Computed properties of ZrMoSe8 (P422)

This crystal was built from ZrMoTe8 (P422; itself made from TaTe4 by substitution) by replacing Te by Se.

How was it computed?
We optimised the atoms and lattice with plane-wave PBE in GPAW, keeping the symmetry. For comparison we relaxed it with the machine-learned potential SevenNet-l3i5.

Computing times, on virtual CPUs of a shared server
Method | k-points | One run
PBE (GPAW) | 5×5×4 | 1.7 min on 2 CPUs
SevenNet-l3i5 | n/a | under 1 s on 1 CPU
One run is the wall time to compute the 10-atom cell from scratch, at fixed geometry with those k-points, plus any analysis of its bands, orbitals and charges, which differs between methods.

The density of states is a broadened average over interpolated bands, and can be 20% or more from the value at the Fermi level itself.

Where are the atoms?
The crystal is tetragonal (P422). Its primitive cell in extended XYZ format, in Å:
10
Lattice="5.9556 0 0 0 5.9556 0 0 0 6.5726" pbc="T T T"
Zr 0 0 3.286
Mo 0 0 0
Se 2 0.809 5.024
Se 3.956 5.146 5.024
Se 0.809 2 1.549
Se 3.956 0.809 1.549
Se 2 5.146 1.549
Se 5.146 3.956 1.549
Se 5.146 2 5.024
Se 0.809 3.956 5.024

What does the calculation predict?
Property | Method and value
Formation energy (eV/atom) | PBE gives −0.542, SevenNet-l3i5 gives −0.524
Volume per atom (Å³) | PBE gives 23.31, SevenNet-l3i5 gives 23.91
Bulk modulus (GPa) | SevenNet-l3i5 gives 32
Density of states at E_F (states/eV per atom) | PBE gives 0.31

It has no band gap in PBE, and the states at the Fermi level are mainly Mo d and Se p.

What is known of its stability?
At 0 K, SevenNet-l3i5 finds a vibration that is very soft or unstable.